Computed properties of Sc4BBrCl4 (C2/m)

The starting structure is a calculated one from the Open Quantum Materials Database.

r2SCAN: meta-GGA DFT (our DFT code), gave the structure
HSE06: hybrid DFT (our DFT code), at the r2SCAN geometry
PBEsol: plane-wave DFT (our DFT code), relaxed for itself
PET-OMAD-S: machine-learned potential, relaxed for itself

Computing times, on virtual CPUs of a shared Intel Xeon server
Method | k-points | One run
r2SCAN (our DFT code) | 9×4×9 | 94 s on 2 CPUs
r2SCAN (VASP) | 9×4×9 | not given
PBEsol (our DFT code) | 9×4×9 | 2.2 min on 1 CPU
r2SCAN+SOC (our DFT code) | 9×4×9 | 2.4 min on 4 CPUs
HSE06 (our DFT code) | 9×4×9 | 2.5 min on 8 CPUs
HSEsol (our DFT code) | 9×4×9 | 1.7 min on 8 CPUs
PET-OMAD-S | n/a | under 1 s on 1 CPU
One run is the wall time to compute the 10-atom cell from scratch, at fixed geometry with those k-points, plus any analysis of its bands, orbitals and charges, which differs between methods.

The formation energy's elemental references include the Br2 molecule. HSE06 tends to make a metal's bands too wide and its moments too large, so a GGA is often nearer to measurement. The density of states is a broadened average over interpolated bands, and can be 20% or more from the value at the Fermi level itself.

Formation energy (eV/atom): r2SCAN gives −1.869, PBEsol gives −1.698, PET-OMAD-S gives −1.686
Volume per atom (Å³): r2SCAN gives 21.47, PBEsol gives 20.65, PET-OMAD-S gives 20.59
Bulk modulus (GPa): PBEsol gives 37, PET-OMAD-S gives 32
Density of states at E_F (states/eV per atom): r2SCAN gives 0.42, HSE06 gives 0.33, PBEsol gives 0.43
Shear modulus (GPa): PBEsol gives 27, PET-OMAD-S gives 25
Debye temperature from elasticity (K): PBEsol gives 343, PET-OMAD-S gives 329

It has no band gap in r2SCAN, and the states at the Fermi level are mainly Sc d. It has none in HSE06 or HSEsol either.

At 0 K, PBEsol finds no imaginary vibration at the zone centre.

The crystal is monoclinic (C2/m). Its primitive cell in POSCAR format:
Sc4BBrCl4
1.0
0 3.6099 0
-1.7947 0 7.3994
8.0467 -1.805 -0.031
B Cl Sc Br
1 4 4 1
Direct
0 0 0
0.3289 0.1533 0.6578
0.6711 0.8467 0.3422
0.3322 0.677 0.6644
0.6678 0.323 0.3356
0.146 0.0775 0.292
0.854 0.9225 0.708
0.5009 0.2049 0.0019
0.4991 0.7951 0.9981
0 0.5 0